Relaxed structures: BaVS3

Shear strain was applied to BaVS3 between [0001] and [1-100]. The strain is the decrease of the right angle between them, in hundredths of a radian. Only the atoms relaxed in the strained cells.

BaVS3 (P63/mmc), spin-polarized, unstable to distortion according to a learned potential, relaxed in PBEsol (GPAW):
{"group": "P6_3/mmc", "cell": {"a": 6.607, "c": 5.595}, "sites": [["Ba", "2d", "1/3", "2/3", 0.75], ["S", "6h", 0.1659, 0.3318, 0.25], ["V", "2a", 0, 0, 0]]}

BaVS3 (P63/mmc), +1.5% shear strain between [0001] and [1-100], spin-polarized, relaxed in PBEsol (GPAW):
{"group": "C2/m", "cell": {"a": 11.443, "b": 6.606, "c": 5.595, "beta": 90.86}, "sites": [["Ba", "4i", 0.1666, 0.5, 0.75], ["S", "4i", 0.1659, 0, 0.7549], ["S", "8j", 0.083, 0.2488, 0.2525], ["V", "2a", 0, 0, 0], ["V", "2c", 0, 0, 0.5]]}

BaVS3 (P63/mmc), +3% shear strain between [0001] and [1-100], spin-polarized, relaxed in PBEsol (GPAW):
{"group": "C2/m", "cell": {"a": 11.444, "b": 6.606, "c": 5.595, "beta": 91.72}, "sites": [["Ba", "4i", 0.1664, 0.5, 0.75], ["S", "4i", 0.1658, 0, 0.7597], ["S", "8j", 0.0831, 0.2487, 0.2549], ["V", "2a", 0, 0, 0], ["V", "2c", 0, 0, 0.5]]}

BaVS3 (P63/mmc), +4.5% shear strain between [0001] and [1-100], spin-polarized, relaxed in PBEsol (GPAW):
{"group": "C2/m", "cell": {"a": 11.446, "b": 6.606, "c": 5.596, "beta": 92.58}, "sites": [["Ba", "4i", 0.166, 0.5, 0.7499], ["S", "4i", 0.1657, 0, 0.7644], ["S", "8j", 0.0833, 0.2486, 0.2573], ["V", "2a", 0, 0, 0], ["V", "2c", 0, 0, 0.5]]}
